Trigonal Sr3Te2O9 from first principles

Sr3Te2O9 was derived from Ba3W2O9 (R-3c) by replacing Ba by Sr, then replacing W by Te.

How was it computed?
Structure relaxed by LDA in the program VASP. Also run on that structure: the hybrid HSE06@PBE (GPAW) and r2SCAN (VASP). Relaxed separately: the machine-learned potential PET-MAD-S 1.6.

Computing times, on virtual CPUs of a shared server
Method | k-points | One run
LDA (VASP) | 3×3×3 | not given
r2SCAN (VASP) | 3×3×3 | not given
HSE06@PBE (GPAW) | 2×2×2 | 3.7 min on 8 CPUs
PET-MAD-S 1.6 | n/a | under 1 s on 1 CPU
One run is the wall time to compute the 28-atom cell from scratch, at fixed geometry with those k-points, plus any analysis of its bands, orbitals and charges, which differs between methods.

A machine-learned potential finds that this structure, once disturbed, distorts and gains at least 76 meV per atom. Spin-orbit coupling is left out of the properties listed below, though the crystal holds Te.

Where are the atoms?
Trigonal, R-3c (No. 167, hexagonal axes), with a = 9.669 Å, c = 13.421 Å
O 36f (0.1794, 0.0060, 0.0874), 18e (0, 0.1503, 3/4)
Sr 18e (0, 0.3355, 1/4)
Te 12c (0, 0, 0.1434)

Te has 6 O at 1.87 to 2.04 Å.

What does the calculation predict?
Property | Method and value
Band gap (eV) | LDA gives 2.28, HSE06@PBE gives 4.15, r2SCAN gives 3.04
Formation energy (eV/atom) | LDA gives −2.303
Volume per atom (Å³) | LDA gives 12.94, PET-MAD-S 1.6 gives 13.72
Harmonic-mean electron mass (m_e) | LDA gives 0.385
Harmonic-mean hole mass (m_e) | LDA gives 1.35

In LDA the gap is direct; the valence edge is mainly O p; the conduction edge is mainly O p and Te s.

What is known of its stability?
At 0 K, PET-MAD-S 1.6 finds it unstable against strain.